Nd2Fe2Pb (P4/mbm)

The starting structure is that of La2Ni2In (Pbam), with La replaced by Nd, Ni replaced by Fe, and In replaced by Pb.

VASP relaxed the atoms and the lattice in PBE, with PBE PAW potentials (Fe_pv, Nd_3, Pb_d), a 520 eV cutoff, Gaussian smearing of 0.1 eV and 4×4×6 k-points along the computed cell's own vectors. The spins are collinear and spin–orbit coupling is left out, so no moment has an orbital part. An atom's moment is the part within a sphere round it, so the atoms' moments needn't add up to the cell's. In a test, such moments on V to Ni lay typically 0.2 to 0.4 μB from measured ordered moments. In a test, a search of spin orders like the one below ended with antiparallel spins for three in four known antiferromagnets, and with parallel ones for seven in eight ferromagnets.

Computing times, on virtual CPUs of a shared Intel Xeon server
Method | k-points | Work | Runs | Total CPU time
PBE (VASP) | 4×4×6 | 1 cell of 10 atoms, relaxed | 7 | 8.8 h
A total includes any relaxation, mostly from another method's geometry, and further runs for band edges, spin states, other properties or references, whose cells and meshes can differ.

The 4f electrons of Nd are frozen in the core, as in Nd³⁺, so no computed moment includes theirs. By Hund's rules the free ion has 3.27 μB, from spin and orbit together, and a crystal's field can lower that. The PBE formation energy is against the pure elements, each relaxed by the same method, and has no fitted corrections. In a test on known compounds, such values lay typically 0.05 eV per atom from measured enthalpies, and over 0.18 in one case of ten. It doesn't show whether the crystal is stable against other compounds.

The crystal is tetragonal (P4/mbm). Its 10-atom cell in fractional coordinates:
a, b, c = 7.489, 7.489, 4.141 Å; α, β, γ = 90°, 90°, 90°
Fe 0.1051 0.3949 0
Fe 0.8949 0.6051 0
Fe 0.3949 0.8949 0
Fe 0.6051 0.1051 0
Nd 0.6816 0.8184 0.5
Nd 0.3184 0.1816 0.5
Nd 0.8184 0.3184 0.5
Nd 0.1816 0.6816 0.5
Pb 0.5 0.5 0
Pb 0 0 0

Spin moments in μB, without the 4f electrons of Nd, in the same order of atoms:
PBE: 2.23 2.23 2.23 2.23 −0.19 −0.19 −0.19 −0.19 −0.01 −0.01

Property | Method and value
Net spin moment of the 10-atom cell, without the 4f electrons of Nd | PBE gives 7.67 μB
Formation energy | PBE gives −0.056 eV/atom
Volume | PBE gives 23.22 Å³ per atom

In PBE the state given has parallel spins, and no gap or one of under 0.1 eV. Its spins started with sizes of 3 μB on Fe. The crystal was first relaxed from a start with parallel spins, and two other patterns of signs were then tried at that geometry. The first state is the one given. The nearest other had antiparallel spins that cancel, and lay 7 meV per atom of Fe above it. So small a difference leaves the true order open. The relaxation kept the symmetry of the atoms and their starting spins. Any distortions of under 0.02 Å were then averaged out. The crystal started in the space group Pbam and ended in P4/mbm.